Relaxed structures: NbMnP

In NbMnP, every Mn atom was replaced by Cr, Zr, Hf or Re. Each began in the structure of NbMnP, and the atoms and the lattice relaxed within its symmetry.

NbCrP (Pnma), spin-polarized, relaxed in PBE (Quantum ESPRESSO):
{"group": "Pnma", "cell": {"a": 6.266, "b": 3.535, "c": 7.38}, "sites": [["Cr", "4c", 0.1428, 0.25, 0.5595], ["Nb", "4c", 0.031, 0.25, 0.1726], ["P", "4c", 0.2303, 0.75, 0.3683]]}

NbZrP (Pnma), relaxed in PBE (Quantum ESPRESSO):
{"group": "Pnma", "cell": {"a": 6.779, "b": 3.489, "c": 8.891}, "sites": [["Nb", "4c", 0.0051, 0.25, 0.1843], ["P", "4c", 0.2173, 0.75, 0.3418], ["Zr", "4c", 0.1623, 0.25, 0.5575]]}

NbHfP (Pnma), relaxed in PBE (Quantum ESPRESSO):
{"group": "Pnma", "cell": {"a": 6.768, "b": 3.464, "c": 8.803}, "sites": [["Hf", "4c", 0.163, 0.25, 0.5578], ["Nb", "4c", 0.0025, 0.25, 0.1825], ["P", "4c", 0.214, 0.75, 0.3421]]}

NbReP (Pnma), held on the lattice of NbMnP, relaxed in PBE (Quantum ESPRESSO):
{"group": "Pnma", "cell": {"a": 6.163, "b": 3.581, "c": 7.144}, "sites": [["Nb", "4c", 0.0276, 0.25, 0.1704], ["P", "4c", 0.2332, 0.75, 0.3658], ["Re", "4c", 0.1495, 0.25, 0.5568]]}
